Relaxed structures from a DFT study of interstitial Cr in SiO2 (P3221)

They can include metastable forms and reference structures, such as a clean host or a free molecule. Learned potentials proposed many of the starting structures, and made any amorphous part.

A periodic cell (CrO48Si24, charge -1, atomic moments summing to 3.9 μB), relaxed in r2SCAN:
73
Lattice="-4.9196 -8.521 0 -9.8392 0 0 0 0 -10.8317" pbc="T T T"
Si -1.227 -2.115 -10.793
Cr -14.213 -8.195 -10.692
Si -8.416 -6.228 -10.728
O -11.827 -5.862 -10.394
O -6.963 -6.041 -10.071
O -4.707 -1.779 -10.141
O -9.655 -1.757 -10.042
O -7.164 -2.558 -9.715
O -2.274 -2.594 -9.682
O -9.48 -6.671 -9.595
O -4.55 -6.855 -9.181
Si -11.019 -6.443 -9.132
Si -8.552 -2.309 -8.956
Si -3.721 -2.346 -8.996
Si -6.049 -6.565 -8.816
O -11.594 -7.837 -8.539
O -4.25 -3.73 -8.379
O -6.736 -7.97 -8.346
O -9.105 -3.668 -8.318
O -11.035 -5.387 -7.898
O -3.607 -1.258 -7.807
O -8.407 -1.164 -7.837
O -6.145 -5.438 -7.635
Si -12.394 -8.475 -7.289
Si -10.084 -4.303 -7.188
Si -2.709 -0.073 -7.173
Si -5.094 -4.324 -7.128
O -8.542 -7.426 -6.568
O -11.028 -3.152 -6.566
O -13.315 -7.428 -6.502
O -5.944 -3.118 -6.482
O -6.407 -0.559 -6.237
O -9.167 -4.939 -6.034
O -4.067 -4.917 -6.027
O -1.751 -0.663 -6.007
Si -8.627 -6.323 -5.387
Si -1.186 -2.041 -5.389
Si -5.972 -1.885 -5.44
Si -13.424 -6.306 -5.346
O -9.527 -1.856 -4.848
O -4.507 -1.657 -4.801
O -7.166 -6.036 -4.744
O -12.014 -6.116 -4.614
O -9.589 -6.89 -4.275
O -4.708 -6.806 -4.298
O -7.014 -2.285 -4.282
O -2.126 -2.513 -4.161
Si -6.133 -6.543 -3.615
Si -3.613 -2.239 -3.59
Si -8.473 -2.077 -3.641
Si -10.996 -6.649 -3.43
O -4.249 -3.617 -3.061
O -11.128 -8.225 -2.976
O -6.642 -7.925 -2.941
O -8.808 -3.392 -2.777
O -8.533 -0.784 -2.69
O -10.485 -5.369 -2.549
O -6.022 -5.431 -2.445
O -3.532 -1.204 -2.345
O -12.519 -6.628 -2.082
Si -12.388 -8.346 -1.877
Si -5.092 -4.259 -1.835
Si -9.75 -4.219 -1.77
Si -2.618 -0.018 -1.75
O -6.032 -3.136 -1.167
O -10.838 -3.202 -1.107
O -8.398 -7.387 -1.036
O -4.07 -4.804 -0.719
O -6.656 -0.64 -0.665
O -8.846 -4.821 -0.568
O -1.642 -0.683 -0.611
Si -13.12 -6.241 -0.534
Si -6.14 -2.009 -0.022

A periodic cell (CrO48Si24, charge +1, atomic moments summing to 4 μB), relaxed in r2SCAN:
73
Lattice="-4.9196 -8.521 0 -9.8392 0 0 0 0 -10.8317" pbc="T T T"
Si -8.54 -6.273 -10.806
O -4.612 -1.765 -10.192
O -11.935 -5.881 -10.123
O -7.126 -5.864 -10.14
O -9.573 -2.07 -10.146
Cr -9.534 -0.006 -10.071
O -4.628 -6.479 -9.737
O -2.216 -2.702 -9.672
O -7.039 -2.606 -9.713
O -9.533 -6.788 -9.643
Si -10.974 -6.518 -8.975
Si -6.101 -6.319 -9.002
Si -8.457 -2.469 -8.983
Si -3.627 -2.261 -9.014
O -6.465 -7.804 -8.45
O -11.583 -7.91 -8.427
O -8.916 -3.832 -8.293
O -4.187 -3.565 -8.27
O -3.424 -1.06 -7.962
O -8.442 -1.248 -7.907
O -10.875 -5.471 -7.751
O -6.046 -5.306 -7.777
Si -7.41 -8.465 -7.282
Si -7.569 -0.033 -7.248
Si -9.924 -4.334 -7.118
Si -5.08 -4.205 -7.095
O -13.476 -7.424 -6.648
O -8.323 -7.309 -6.641
O -10.809 -3.097 -6.592
O -6.02 -3.097 -6.418
O -6.629 -0.585 -6.063
O -1.558 -0.584 -6.136
O -4.125 -4.908 -6.008
O -9.044 -4.91 -5.897
Si -13.447 -6.329 -5.443
Si -8.465 -6.32 -5.369
Si -10.914 -1.961 -5.446
Si -6.064 -1.905 -5.33
O -11.943 -6.171 -4.886
O -4.581 -1.604 -4.772
O -7.038 -6.094 -4.662
O -9.486 -1.704 -4.746
O -9.489 -6.952 -4.287
O -2.128 -2.445 -4.323
O -4.552 -6.824 -4.228
O -7.027 -2.344 -4.112
Si -10.955 -6.637 -3.7
Si -3.572 -2.205 -3.66
Si -5.986 -6.572 -3.537
Si -8.524 -2.184 -3.539
O -4.151 -3.606 -3.108
O -11.511 -7.965 -2.972
O -9.024 -3.599 -2.949
O -6.456 -7.951 -2.838
O -10.878 -5.464 -2.593
O -5.892 -5.432 -2.391
O -3.455 -1.183 -2.41
O -8.543 -1.076 -2.343
Si -9.986 -4.335 -1.892
Si -5.021 -4.179 -1.88
Si -12.45 -8.473 -1.77
Si -2.52 -0.067 -1.734
O -5.979 -3.043 -1.252
O -11.007 -3.266 -1.234
O -8.348 -7.451 -1.057
O -13.299 -7.224 -1.133
O -9.105 -4.955 -0.695
O -3.999 -4.656 -0.702
O -1.612 -0.774 -0.56
O -6.635 -0.588 -0.578
Si -3.504 -6.017 -0.034
Si -11.062 -2.256 -0.006
Si -6.06 -1.996 -0.025

A periodic cell (CrO48Si24, charge +3, atomic moments summing to 2.7 μB), relaxed in r2SCAN:
73
Lattice="-4.9196 -8.521 0 -9.8392 0 0 0 0 -10.8317" pbc="T T T"
O -11.973 -6.04 -10.254
O -9.643 -1.931 -10.192
O -4.591 -1.772 -10.181
O -7.123 -5.739 -10.082
O -2.235 -2.798 -9.85
Cr -0.029 0 -9.942
O -9.493 -6.723 -9.706
O -4.706 -6.591 -9.688
O -7.064 -2.496 -9.667
Si -10.93 -6.436 -9.06
Si -3.601 -2.38 -9.073
Si -8.485 -2.288 -9.015
Si -6.173 -6.263 -8.929
O -6.444 -7.884 -8.572
O -4.206 -3.708 -8.403
O -8.621 -0.726 -8.385
O -11.423 -7.791 -8.346
O -8.928 -3.464 -8.078
O -10.903 -5.215 -8.025
O -3.288 -1.241 -7.986
O -6.061 -5.355 -7.651
Si -12.529 -8.338 -7.326
Si -2.506 -0.025 -7.315
Si -10.015 -4.233 -7.114
Si -5.072 -4.164 -7.112
O -8.416 -7.411 -6.767
O -13.494 -7.195 -6.756
O -5.954 -2.958 -6.557
O -10.983 -3.117 -6.495
O -6.928 -0.653 -6.152
O -1.493 -0.532 -6.186
O -9.185 -5.03 -6
O -4.129 -4.747 -5.96
Si -8.634 -6.445 -5.455
Si -3.652 -6.2 -5.454
Si -6.146 -1.862 -5.39
Si -1.159 -1.921 -5.409
O -12.006 -6.083 -4.859
O -7.198 -6.259 -4.767
O -9.541 -1.739 -4.756
O -4.73 -1.461 -4.707
O -9.669 -7.069 -4.362
O -4.638 -6.779 -4.324
O -2.258 -2.265 -4.298
O -7.072 -2.422 -4.197
Si -11.077 -6.653 -3.673
Si -6.09 -6.592 -3.661
Si -8.565 -2.319 -3.617
Si -3.696 -2.084 -3.612
O -9.043 -3.776 -3.122
O -4.238 -3.504 -3.072
O -6.412 -7.975 -2.868
O -11.868 -7.858 -2.915
O -6.071 -5.386 -2.585
O -10.869 -5.559 -2.506
O -8.584 -1.329 -2.312
O -3.482 -1.123 -2.295
Si -9.98 -4.353 -1.96
Si -5.091 -4.284 -1.962
Si -7.427 -8.495 -1.747
Si -7.626 -0.18 -1.743
O -10.959 -3.155 -1.422
O -8.233 -7.289 -1.085
O -5.968 -3.279 -1.068
O -4.026 -5.066 -0.985
O -13.561 -7.798 -0.684
O -9.109 -4.806 -0.67
O -6.518 -0.718 -0.72
O -1.53 -0.632 -0.485
Si -13.406 -6.239 -0.052
Si -11.099 -2.255 -0.141
Si -8.511 -6.138 -0.002
Si -6.015 -2.074 -0.015

A periodic cell (CrO48Si24, charge +3, atomic moments summing to 2.7 μB), relaxed in r2SCAN:
73
Lattice="-4.9196 -8.521 0 -9.8392 0 0 0 0 -10.8317" pbc="T T T"
Si -8.472 -6.25 -10.815
Si -10.766 -1.975 -10.818
Si -13.399 -6.298 -10.728
O -4.59 -2.166 -10.497
O -11.941 -5.951 -10.166
O -7.034 -5.904 -10.168
O -9.412 -1.988 -10.053
O -2.29 -2.521 -9.986
O -9.491 -6.782 -9.691
O -4.605 -6.653 -9.582
O -6.96 -2.601 -9.515
Si -3.677 -2.254 -9.068
Si -10.938 -6.555 -9.015
Si -6.07 -6.385 -8.947
Si -8.414 -2.411 -8.821
O -11.502 -7.974 -8.486
O -6.594 -7.764 -8.307
O -4.051 -3.569 -8.279
O -8.935 -3.786 -8.206
O -3.614 -0.938 -8.211
O -10.884 -5.492 -7.809
O -6.005 -5.24 -7.815
O -8.392 -1.219 -7.756
Si -7.642 -8.434 -7.289
Si -12.402 -8.502 -7.243
Si -9.997 -4.343 -7.112
Si -5.029 -4.176 -7.107
O -13.353 -7.307 -6.733
O -8.629 -7.368 -6.604
O -10.977 -3.146 -6.636
O -5.858 -2.967 -6.45
O -1.948 -0.718 -6.128
O -4.124 -4.857 -5.962
O -6.55 -0.482 -6.011
O -9.171 -4.904 -5.849
Si -13.412 -6.3 -5.477
Si -1.289 -2.033 -5.481
Si -8.606 -6.329 -5.354
Si -6.129 -1.864 -5.308
O -7.081 -6.166 -4.833
O -11.966 -6.105 -4.798
O -9.719 -1.708 -4.777
O -4.575 -6.923 -4.359
O -4.774 -1.61 -4.417
O -2.294 -2.59 -4.304
O -7.224 -2.405 -4.262
O -9.519 -6.864 -4.125
Si -6.037 -6.721 -3.757
Si -11.025 -6.614 -3.595
Si -8.693 -2.206 -3.639
Si -3.629 -2.229 -3.537
O -6.572 -8.089 -3.071
O -9.173 -3.617 -3.007
O -11.58 -7.974 -2.927
O -4.114 -3.549 -2.61
O -5.935 -5.642 -2.524
O -11.027 -5.449 -2.44
O -8.652 -1.129 -2.418
O -3.238 -1.395 -2.11
Si -10.009 -4.354 -1.871
Si -5.264 -4.456 -1.772
Si -7.618 -0.06 -1.788
Si -7.297 -8.519 -1.717
O -11.006 -3.164 -1.159
O -13.379 -7.403 -1.058
O -8.275 -7.428 -1.098
O -6.289 -3.4 -1.149
Cr -3.198 -3.031 -0.886
O -9.061 -4.924 -0.709
O -6.686 -0.818 -0.679
O -4.1 -4.844 -0.611
O -1.339 -0.556 -0.596
Si -6.234 -2.206 -0.047

A periodic cell (CrO48Si24, charge +1, atomic moments summing to 4 μB), relaxed in r2SCAN:
73
Lattice="-4.9196 -8.521 0 -9.8392 0 0 0 0 -10.8317" pbc="T T T"
Si -8.613 -6.296 -10.782
Si -6.064 -1.894 -10.772
O -9.541 -1.79 -10.337
O -7.15 -6.024 -10.161
O -11.965 -5.928 -10.137
O -4.624 -1.634 -10.089
O -4.6 -6.679 -9.837
O -9.58 -6.897 -9.616
O -7.09 -2.379 -9.616
O -2.144 -2.399 -9.622
Si -6.014 -6.471 -9.115
Si -8.613 -2.256 -9.106
Si -11.027 -6.545 -8.989
Si -3.586 -2.141 -8.965
O -9.112 -3.658 -8.484
O -6.39 -7.891 -8.437
O -11.687 -7.901 -8.346
O -4.106 -3.49 -8.267
O -5.912 -5.378 -7.935
O -8.718 -1.135 -7.926
O -10.85 -5.491 -7.769
O -3.442 -0.978 -7.811
Si -7.796 -0.025 -7.25
Si -7.264 -8.446 -7.228
Si -9.955 -4.249 -7.24
Si -5.047 -4.244 -7.198
O -10.904 -3.121 -6.59
Cr -9.985 -8.203 -6.526
O -13.548 -7.393 -6.521
O -8.154 -7.231 -6.547
O -6.102 -3.213 -6.538
O -8.922 -4.758 -6.094
O -6.822 -0.746 -6.12
O -1.489 -0.583 -6.054
O -4.118 -4.863 -6.03
Si -3.615 -6.244 -5.371
Si -8.356 -6.074 -5.375
Si -6.208 -2.099 -5.394
Si -10.973 -2.022 -5.407
O -11.934 -6.088 -4.849
O -4.734 -1.694 -4.848
O -6.943 -5.816 -4.682
O -9.559 -1.85 -4.673
O -9.43 -6.658 -4.305
O -2.263 -2.464 -4.348
O -7.111 -2.554 -4.162
O -4.544 -6.68 -4.126
Si -10.92 -6.51 -3.657
Si -3.7 -2.191 -3.678
Si -6.01 -6.435 -3.501
Si -8.549 -2.262 -3.487
O -11.377 -7.924 -3.022
O -6.627 -7.828 -2.98
O -4.257 -3.555 -3.035
O -9.02 -3.617 -2.772
O -10.927 -5.388 -2.503
O -3.601 -1.062 -2.533
O -8.432 -1.05 -2.434
O -5.964 -5.385 -2.278
Si -7.581 -8.469 -1.842
Si -12.364 -8.442 -1.837
Si -5.049 -4.159 -1.762
Si -10.065 -4.268 -1.728
O -13.23 -7.205 -1.272
O -8.522 -7.341 -1.179
O -11.072 -3.138 -1.17
O -5.975 -3.033 -1.08
O -3.996 -4.704 -0.661
O -1.742 -0.601 -0.687
O -6.571 -0.522 -0.617
O -9.235 -4.916 -0.505
Si -13.368 -6.131 -0.077
Si -1.211 -1.978 -0.044

A periodic cell (CrO48Si24, charge +1, atomic moments summing to 4 μB), relaxed in r2SCAN:
73
Lattice="-4.9196 -8.521 0 -9.8392 0 0 0 0 -10.8317" pbc="T T T"
Si -8.468 -6.281 -10.757
Si -6.157 -1.976 -10.755
O -12.058 -5.886 -10.301
O -4.632 -1.859 -10.25
O -9.529 -1.761 -10.179
O -7.056 -6.107 -10.027
O -2.168 -2.601 -9.784
O -9.618 -6.691 -9.714
O -4.587 -6.772 -9.613
O -7.085 -2.418 -9.516
Si -11.086 -6.429 -9.107
Si -3.607 -2.339 -9.092
Si -6.019 -6.591 -8.893
Si -8.579 -2.206 -8.945
O -11.67 -7.806 -8.511
O -4.114 -3.713 -8.415
O -6.472 -8.011 -8.286
O -9.111 -3.583 -8.308
O -3.515 -1.199 -7.955
O -11.018 -5.344 -7.915
O -8.578 -1.048 -7.818
O -5.933 -5.475 -7.733
Si -12.505 -8.42 -7.272
Si -10.07 -4.255 -7.198
Si -5.027 -4.255 -7.192
Si -2.628 -0.071 -7.226
O -8.507 -7.397 -6.719
O -5.982 -3.074 -6.644
O -13.366 -7.274 -6.535
O -11.015 -3.148 -6.505
O -6.554 -0.524 -6.196
O -9.15 -4.937 -6.058
O -4.081 -4.77 -5.976
O -1.851 -0.679 -5.946
Si -8.549 -6.326 -5.513
Si -6.085 -1.91 -5.536
Si -3.583 -6.177 -5.355
Si -1.269 -2.048 -5.332
O -7.076 -6.094 -4.9
O -4.648 -1.671 -4.841
O -11.956 -5.979 -4.675
O -9.661 -1.775 -4.687
O -7.103 -2.361 -4.372
O -9.492 -6.908 -4.325
O -4.61 -6.659 -4.197
O -2.28 -2.576 -4.157
Si -6.128 -6.521 -3.667
Si -10.893 -6.599 -3.619
Si -8.518 -2.208 -3.64
Si -3.756 -2.172 -3.617
O -6.609 -7.908 -3.002
O -8.848 -3.658 -3.006
O -11.492 -7.903 -2.906
O -4.392 -3.516 -2.899
O -6.231 -5.37 -2.518
O -3.643 -1.065 -2.46
O -10.623 -5.471 -2.439
O -8.46 -1.134 -2.438
Cr -2.595 -4.451 -2.166
Si -12.472 -8.509 -1.766
Si -9.678 -4.285 -1.8
Si -5.384 -4.231 -1.789
Si -2.607 0 -1.824
O -13.446 -7.362 -1.173
O -10.748 -3.209 -1.191
O -8.396 -7.379 -1.102
O -6.277 -3.112 -1.087
O -4.356 -4.898 -0.693
O -1.651 -0.719 -0.742
O -8.795 -4.848 -0.604
O -6.649 -0.581 -0.567
Si -3.703 -6.246 -0.009
Si -10.946 -2.053 -0.037

A periodic cell (CrO48Si24, atomic moments summing to 3.3 μB), relaxed in r2SCAN:
73
Lattice="-4.9196 -8.521 0 -9.8392 0 0 0 0 -10.8317" pbc="T T T"
Si -6.074 -1.938 -10.809
O -9.551 -1.745 -10.257
O -7.117 -5.984 -10.214
O -12.072 -6.03 -10.132
O -4.652 -1.605 -10.122
O -9.563 -6.774 -9.759
O -4.691 -6.839 -9.702
Cr -12.024 -3.962 -9.744
O -7.088 -2.433 -9.661
O -2.166 -2.081 -9.213
Si -8.584 -2.216 -9.078
Si -10.964 -6.584 -9.026
Si -6.141 -6.523 -9.048
Si -3.727 -1.98 -8.859
O -11.526 -7.934 -8.396
O -6.721 -7.846 -8.353
O -9.044 -3.618 -8.4
O -4.132 -3.511 -8.375
O -10.886 -5.4 -7.908
O -5.976 -5.363 -7.935
O -8.526 -1.111 -7.882
O -3.861 -0.912 -7.664
Si -5.09 -4.214 -7.253
Si -12.499 -8.514 -7.227
Si -9.957 -4.229 -7.224
Si -7.608 -8.438 -7.14
O -6.038 -3.061 -6.664
O -13.403 -7.326 -6.613
O -10.952 -3.13 -6.606
O -8.436 -7.239 -6.481
O -4.167 -4.838 -6.083
O -6.632 -0.578 -6.06
O -1.71 -0.625 -6.068
O -9.033 -4.789 -6.032
Si -6.057 -1.966 -5.475
Si -3.627 -6.217 -5.434
Si -1.164 -2.01 -5.436
Si -8.511 -6.137 -5.32
O -11.995 -5.974 -4.822
O -9.534 -1.804 -4.801
O -4.59 -1.776 -4.847
O -7.05 -5.939 -4.682
O -7.019 -2.509 -4.316
O -2.166 -2.533 -4.29
O -9.537 -6.654 -4.194
O -4.601 -6.721 -4.249
Si -8.485 -2.331 -3.682
Si -6.046 -6.515 -3.553
Si -11.022 -6.44 -3.614
Si -3.615 -2.259 -3.649
O -8.847 -3.821 -3.157
O -11.539 -7.832 -2.991
O -4.137 -3.631 -2.966
O -6.537 -7.919 -2.937
O -10.976 -5.292 -2.477
O -8.379 -1.208 -2.522
O -3.58 -1.098 -2.537
O -5.962 -5.422 -2.362
Si -9.897 -4.186 -1.967
Si -7.525 -0.026 -1.865
Si -5.04 -4.241 -1.778
Si -2.604 -0.036 -1.806
O -10.546 -2.759 -1.658
O -13.413 -7.429 -1.198
O -8.447 -7.354 -1.228
O -5.933 -3.09 -1.101
O -9.092 -4.851 -0.714
O -6.586 -0.58 -0.676
O -4.104 -4.905 -0.616
O -1.807 -0.728 -0.607
Si -8.55 -6.231 -0.084
Si -11 -2.191 -0.133
Si -3.69 -6.352 -0.026

A periodic cell (CrO48Si24, charge -1, atomic moments summing to 3.9 μB), relaxed in r2SCAN:
73
Lattice="-4.9196 -8.521 0 -9.8392 0 0 0 0 -10.8317" pbc="T T T"
Si -6.12 -1.958 -10.823
O -4.622 -1.791 -10.218
O -7.367 -5.672 -10.139
O -12.165 -5.903 -10.008
O -4.886 -6.555 -9.835
O -2.131 -2.575 -9.773
O -9.692 -6.762 -9.665
O -7.087 -2.501 -9.673
Cr -9.88 -0.243 -9.743
Si -6.294 -6.193 -9.075
Si -3.563 -2.27 -9.107
Si -8.582 -2.148 -9.002
Si -11.095 -6.49 -8.933
O -6.673 -7.68 -8.507
O -9.068 -3.656 -8.464
O -4.068 -3.609 -8.355
O -11.629 -7.883 -8.324
O -3.432 -1.104 -7.986
O -6.086 -5.178 -7.861
O -10.922 -5.402 -7.76
O -8.123 -1.504 -7.499
Si -7.486 -8.457 -7.312
Si -9.924 -4.229 -7.244
Si -5.019 -4.166 -7.177
Si -7.507 -0.088 -7.109
O -13.54 -7.548 -6.572
O -8.43 -7.362 -6.622
O -10.838 -3.082 -6.566
O -5.794 -2.98 -6.439
O -1.552 -0.546 -6.217
O -4.134 -4.984 -6.113
O -8.969 -4.857 -6.086
O -6.452 -0.426 -5.921
Si -13.48 -6.373 -5.459
Si -10.913 -1.909 -5.469
Si -8.49 -6.251 -5.441
Si -5.994 -1.844 -5.305
O -11.963 -6.245 -4.975
O -7.021 -6.053 -4.799
O -9.504 -1.614 -4.756
O -4.569 -1.545 -4.623
O -9.481 -6.789 -4.301
O -2.14 -2.358 -4.347
O -4.585 -6.739 -4.196
O -7.054 -2.397 -4.22
Si -10.956 -6.444 -3.721
Si -6.054 -6.484 -3.58
Si -3.533 -2.198 -3.571
Si -8.52 -2.137 -3.571
O -4.174 -3.599 -3.086
O -6.581 -7.832 -2.876
O -10.975 -5.104 -2.908
O -9.08 -3.471 -2.922
O -11.401 -7.728 -2.843
O -6.009 -5.33 -2.453
O -8.413 -0.939 -2.488
O -3.42 -1.178 -2.326
Si -5.092 -4.134 -1.873
Si -12.392 -8.384 -1.764
Si -10.121 -4.143 -1.815
Si -2.409 -0.108 -1.69
O -11.587 -3.337 -1.483
O -6.025 -2.978 -1.257
O -13.362 -7.242 -1.121
O -9.378 -5.465 -1.131
O -1.298 -0.844 -0.756
O -8.155 -7.682 -0.716
O -4.167 -4.711 -0.672
O -6.59 -0.523 -0.584
O -9.557 -3.131 -0.396
Si -11.002 -2.425 -0.253
Si -8.682 -6.333 -0.022
Si -3.676 -6.081 -0.013

A periodic cell (CrO48Si24, charge -1, atomic moments summing to 3.9 μB), relaxed in r2SCAN:
73
Lattice="-4.9196 -8.521 0 -9.8392 0 0 0 0 -10.8317" pbc="T T T"
Si -8.426 -6.098 -10.751
Si -6.119 -1.963 -10.803
O -9.533 -2.029 -10.355
O -12.091 -5.963 -10.189
O -4.62 -1.782 -10.225
O -9.579 -6.709 -9.772
O -4.727 -6.68 -9.758
O -7.177 -5.679 -9.78
O -2.168 -2.558 -9.751
O -7.059 -2.454 -9.586
Si -11.013 -6.47 -9.097
Si -8.584 -2.274 -9.086
Si -3.602 -2.291 -9.077
Si -6.076 -6.436 -8.912
O -11.515 -7.863 -8.443
O -6.609 -7.881 -8.422
O -4.129 -3.658 -8.401
O -9.05 -3.548 -8.228
O -8.656 -0.969 -8.131
O -10.932 -5.344 -7.933
O -3.498 -1.18 -7.908
O -5.801 -5.51 -7.622
Si -12.573 -8.472 -7.383
Si -7.529 -8.517 -7.266
Si -10.022 -4.266 -7.158
Si -4.921 -4.265 -7.126
O -13.47 -7.309 -6.732
O -8.499 -7.419 -6.608
O -10.996 -3.166 -6.46
O -5.882 -3.14 -6.495
O -6.846 -0.733 -6.231
O -1.635 -0.598 -6.115
O -9.092 -4.937 -6.034
O -3.883 -4.79 -6.001
Si -13.288 -6.286 -5.476
Si -8.555 -6.325 -5.399
Si -6.197 -1.96 -5.449
Si -1.206 -1.961 -5.388
O -11.787 -6.308 -4.97
O -7.031 -6.079 -4.884
O -4.809 -1.478 -4.765
O -9.641 -1.805 -4.639
O -4.527 -6.705 -4.33
O -7.153 -2.519 -4.283
O -2.357 -2.278 -4.255
O -9.447 -6.857 -4.2
Si -5.995 -6.478 -3.72
Si -3.805 -1.88 -3.596
Si -8.577 -2.348 -3.528
Si -10.867 -6.453 -3.385
Cr -12.103 -4.311 -3.348
O -11.603 -7.927 -3.019
O -6.451 -7.845 -2.994
O -9.004 -3.761 -2.926
O -4.211 -3.318 -2.915
O -5.966 -5.27 -2.633
O -3.664 -0.75 -2.476
O -8.467 -1.212 -2.387
Si -12.476 -8.516 -1.823
Si -7.347 -8.45 -1.794
O -10.056 -6.295 -1.805
Si -9.905 -4.65 -1.836
Si -5.141 -4.154 -1.839
O -13.442 -7.383 -1.171
O -11.01 -3.587 -1.141
O -6.107 -3.085 -1.142
O -1.555 -1.002 -0.987
O -7.788 -7.307 -0.791
O -4.174 -4.834 -0.741
O -8.782 -4.675 -0.571
O -6.642 -0.582 -0.604
Si -10.986 -2.31 -0.155
Si -3.675 -6.222 -0.057

A periodic cell (CrO48Si24, charge -1, atomic moments summing to 2.6 μB), relaxed in r2SCAN:
73
Lattice="-4.9196 -8.521 0 -9.8392 0 0 0 0 -10.8317" pbc="T T T"
Si -3.652 -6.086 -10.826
Si -10.838 -2.411 -10.746
O -7.28 -5.768 -10.156
O -4.552 -1.701 -10.212
O -12.122 -5.88 -10.026
O -4.8 -6.669 -9.791
O -6.976 -2.518 -9.769
O -9.643 -6.758 -9.666
O -2.228 -2.784 -9.687
Cr -9.799 -0.492 -9.697
Si -8.628 -2.442 -9.609
Si -6.234 -6.322 -9.066
Si -3.602 -2.304 -9.055
Si -11.04 -6.423 -8.942
O -6.658 -7.804 -8.527
O -8.846 -3.586 -8.413
O -4.275 -3.597 -8.366
O -11.574 -7.768 -8.257
O -8.708 -0.906 -8.061
O -3.45 -1.161 -7.903
O -10.821 -5.275 -7.841
O -6.08 -5.345 -7.806
Si -12.645 -8.471 -7.257
Si -7.502 -8.478 -7.292
Si -9.802 -4.15 -7.271
Si -5.137 -4.196 -7.154
O -13.594 -7.32 -6.607
O -8.429 -7.334 -6.639
O -10.716 -2.996 -6.616
O -6.023 -3.07 -6.448
O -1.572 -0.504 -6.163
O -8.907 -4.817 -6.084
O -6.838 -0.636 -6.076
O -4.164 -4.823 -6.03
Si -1.101 -1.895 -5.476
Si -8.469 -6.229 -5.446
Si -3.641 -6.229 -5.432
Si -6.175 -1.906 -5.342
O -11.946 -6.139 -4.987
O -7.009 -6.099 -4.768
O -4.737 -1.558 -4.663
O -9.598 -1.618 -4.634
O -2.265 -2.428 -4.503
O -9.493 -6.713 -4.303
O -4.541 -6.662 -4.155
O -7.145 -2.437 -4.171
Si -10.97 -6.398 -3.72
Si -3.608 -2.186 -3.66
Si -6.025 -6.482 -3.544
Si -8.577 -2.14 -3.485
O -4.141 -3.601 -3.087
O -11.435 -7.734 -2.927
O -6.471 -7.842 -2.81
O -11.046 -5.101 -2.817
O -9.088 -3.47 -2.781
O -6.027 -5.295 -2.446
O -3.302 -1.2 -2.418
O -8.415 -0.953 -2.403
Si -5.067 -4.128 -1.876
Si -12.368 -8.357 -1.775
Si -10.104 -4.226 -1.741
Si -2.312 -0.172 -1.66
O -5.936 -2.897 -1.317
O -9.311 -5.556 -1.16
O -11.374 -3.319 -1.224
O -13.314 -7.206 -1.136
O -8.143 -7.784 -0.713
O -1.207 -0.847 -0.658
O -4.204 -4.727 -0.638
O -6.504 -0.454 -0.617
O -9.348 -3.318 -0.116
Si -8.614 -6.416 -0.027
Si -6.006 -1.888 -0.046

A periodic cell (CrO48Si24, charge -2, atomic moments summing to 3.2 μB), relaxed in r2SCAN:
73
Lattice="-4.9196 -8.521 0 -9.8392 0 0 0 0 -10.8317" pbc="T T T"
Si -8.524 -6.205 -10.773
Si -6.16 -2.07 -10.818
O -9.469 -1.749 -10.408
O -12.022 -6.13 -10.287
O -4.655 -1.829 -10.247
O -7.077 -5.941 -10.103
O -2.154 -2.474 -9.762
Cr -14.286 -8.389 -9.603
O -9.548 -6.703 -9.634
O -7.127 -2.501 -9.629
Si -11.072 -6.537 -9.063
Si -3.619 -2.297 -9.108
O -4.594 -6.494 -8.967
Si -6.161 -6.291 -8.8
Si -8.463 -1.998 -8.735
O -9.283 -3.437 -8.455
O -4.082 -3.68 -8.433
O -11.48 -7.924 -8.338
O -6.705 -7.746 -8.272
O -3.564 -1.138 -7.974
O -11.014 -5.365 -7.933
O -6.3 -5.078 -7.721
Si -10.094 -4.194 -7.31
Si -7.648 -8.517 -7.222
Si -4.972 -4.275 -7.215
O -7.684 -1.855 -7.206
Si -7.375 -0.237 -7.175
O -8.602 -7.38 -6.607
O -11.078 -3.169 -6.523
O -13.375 -7.776 -6.441
O -5.454 -3.035 -6.355
O -4.047 -5.189 -6.265
O -9.086 -4.828 -6.197
O -1.857 -0.662 -6.03
O -6.208 -0.41 -5.979
Si -13.447 -6.506 -5.464
Si -8.549 -6.184 -5.527
Si -1.292 -2.033 -5.382
Si -5.963 -1.884 -5.375
O -7.058 -6.008 -4.927
O -12.028 -6.2 -4.752
O -9.678 -1.76 -4.753
O -7.158 -2.489 -4.454
O -4.69 -1.665 -4.405
O -4.689 -6.841 -4.309
O -9.456 -6.618 -4.287
O -2.244 -2.541 -4.18
Si -6.139 -6.536 -3.7
Si -8.551 -2.243 -3.706
Si -10.925 -6.598 -3.644
Si -3.643 -2.312 -3.405
O -11.135 -8.095 -3.074
O -6.745 -7.893 -3.052
O -9.027 -3.615 -2.995
O -4.11 -3.725 -2.792
O -8.372 -1.079 -2.608
O -10.87 -5.438 -2.517
O -6.088 -5.413 -2.546
O -3.506 -1.224 -2.225
Si -7.341 -0.001 -1.979
Si -9.976 -4.277 -1.859
Si -7.528 -8.497 -1.767
O -12.965 -7.11 -1.71
Si -5.13 -4.398 -1.716
O -10.968 -3.151 -1.258
O -8.421 -7.347 -1.088
O -6.082 -3.234 -1.118
O -9.044 -4.869 -0.68
O -6.608 -0.69 -0.712
O -1.598 -0.586 -0.678
O -4.33 -5.153 -0.564
Si -13.476 -6.633 -0.168
Si -10.952 -2.024 -0.092
